Relaxed structures: Tl2MnGeTe4

In Tl2MnGeTe4, every Mn atom was replaced by Fe or Cd. Each began in the structure of Tl2MnGeTe4, and the atoms and the lattice relaxed within its symmetry.

Tl2MnGeTe4 (I-42m), spin-polarized, relaxed in PBEsol (VASP):
{"group": "I-42m", "cell": {"a": 8.32, "c": 6.785}, "sites": [["Ge", "2a", 0, 0, 0], ["Mn", "2b", 0, 0, 0.5], ["Te", "8i", 0.1749, 0.1749, 0.2419], ["Tl", "4c", 0, 0.5, 0]]}

Tl2CdGeTe4 (I-42m), relaxed in PBEsol (VASP):
{"group": "I-42m", "cell": {"a": 8.309, "c": 7.012}, "sites": [["Cd", "2b", 0, 0, 0.5], ["Ge", "2a", 0, 0, 0], ["Te", "8i", 0.1788, 0.1788, 0.2274], ["Tl", "4c", 0, 0.5, 0]]}
